Relaxed structures: Ge3Si

Biaxial strain was applied to Ge3Si in the (001) plane. Positive strain is tensile. Indices refer to the conventional cell of the ordered crystal (Cm). On the cubic axes of the simpler crystal in which Si and Ge aren't told apart, (001) is of the type {311}. The atoms and the rest of the lattice relaxed, so that the only stress is the imposed one.

Ge3Si (Cm), -3% biaxial strain in the (001) plane, relaxed in PBEsol (GPAW):
{"group": "Cm", "cell": {"a": 12.767, "b": 3.861, "c": 11.408, "beta": 114.68}, "sites": [["Ge", "2a", 0.001, 0.5, 0.6213], ["Ge", "2a", 0.1634, 0.5, 0.3291], ["Ge", "2a", 0.1649, 0.5, 0.8332], ["Ge", "2a", 0.1649, 0, 0.4574], ["Ge", "2a", 0.1703, 0, 0.9636], ["Ge", "2a", 0.3319, 0, 0.665], ["Ge", "2a", 0.3359, 0.5, 0.7938], ["Ge", "2a", 0.3363, 0.5, 0.2907], ["Ge", "2a", 0.4993, 0.5, 0.0047], ["Si", "2a", 0.3356, 0, 0.1672], ["Si", "2a", 0.4979, 0.5, 0.4975], ["Si", "2a", 0.4986, 0, 0.1265]]}

Ge3Si (Cm), -1.5% biaxial strain in the (001) plane, relaxed in PBEsol (GPAW):
{"group": "Cm", "cell": {"a": 12.964, "b": 3.92, "c": 11.317, "beta": 114.94}, "sites": [["Ge", "2a", 0.0001, 0, 0.9948], ["Ge", "2a", 0.1644, 0, 0.7098], ["Ge", "2a", 0.1647, 0, 0.2066], ["Ge", "2a", 0.1674, 0.5, 0.3347], ["Ge", "2a", 0.3304, 0.5, 0.0366], ["Ge", "2a", 0.3344, 0, 0.1664], ["Ge", "2a", 0.3357, 0.5, 0.5429], ["Ge", "2a", 0.336, 0, 0.6706], ["Ge", "2a", 0.4996, 0, 0.3791], ["Si", "2a", 0.0015, 0, 0.5022], ["Si", "2a", 0.0019, 0.5, 0.8737], ["Si", "2a", 0.1639, 0.5, 0.8326]]}

Ge3Si (Cm), +1.5% biaxial strain in the (001) plane, relaxed in PBEsol (GPAW):
{"group": "Cm", "cell": {"a": 13.359, "b": 4.04, "c": 11.147, "beta": 115.4}, "sites": [["Ge", "2a", 0.0006, 0.5, 0.3797], ["Ge", "2a", 0.1653, 0, 0.7105], ["Ge", "2a", 0.1657, 0, 0.2073], ["Ge", "2a", 0.1666, 0.5, 0.3342], ["Ge", "2a", 0.3312, 0.5, 0.037], ["Ge", "2a", 0.3334, 0, 0.1657], ["Ge", "2a", 0.3351, 0, 0.67], ["Ge", "2a", 0.3366, 0.5, 0.5435], ["Ge", "2a", 0.4992, 0.5, 0.994], ["Si", "2a", 0.0006, 0, 0.5017], ["Si", "2a", 0.0028, 0.5, 0.8741], ["Si", "2a", 0.163, 0.5, 0.8322]]}

Ge3Si (Cm), +3% biaxial strain in the (001) plane, relaxed in PBEsol (GPAW):
{"group": "Cm", "cell": {"a": 13.557, "b": 4.1, "c": 11.064, "beta": 115.63}, "sites": [["Ge", "2a", 0.001, 0.5, 0.38], ["Ge", "2a", 0.1656, 0, 0.7108], ["Ge", "2a", 0.1662, 0, 0.2077], ["Ge", "2a", 0.1662, 0.5, 0.334], ["Ge", "2a", 0.3315, 0.5, 0.0372], ["Ge", "2a", 0.3329, 0, 0.1653], ["Ge", "2a", 0.3348, 0, 0.6697], ["Ge", "2a", 0.3371, 0.5, 0.5438], ["Ge", "2a", 0.4988, 0.5, 0.9936], ["Si", "2a", 0.0002, 0, 0.5014], ["Si", "2a", 0.0032, 0.5, 0.8744], ["Si", "2a", 0.1625, 0.5, 0.8319]]}

Ge3Si (Cm), +3% biaxial strain in the (001) plane, other dimensions held, relaxed in PBEsol (GPAW):
{"group": "Cm", "cell": {"a": 13.557, "b": 4.1, "c": 11.3, "beta": 115.9}, "sites": [["Ge", "2a", 0.0008, 0.5, 0.38], ["Ge", "2a", 0.1654, 0, 0.7108], ["Ge", "2a", 0.166, 0, 0.2076], ["Ge", "2a", 0.1663, 0.5, 0.3339], ["Ge", "2a", 0.3314, 0.5, 0.0373], ["Ge", "2a", 0.333, 0, 0.1654], ["Ge", "2a", 0.335, 0, 0.6697], ["Ge", "2a", 0.337, 0.5, 0.5438], ["Ge", "2a", 0.499, 0.5, 0.9937], ["Si", "2a", 0.0003, 0, 0.5015], ["Si", "2a", 0.0031, 0.5, 0.8743], ["Si", "2a", 0.1626, 0.5, 0.832]]}
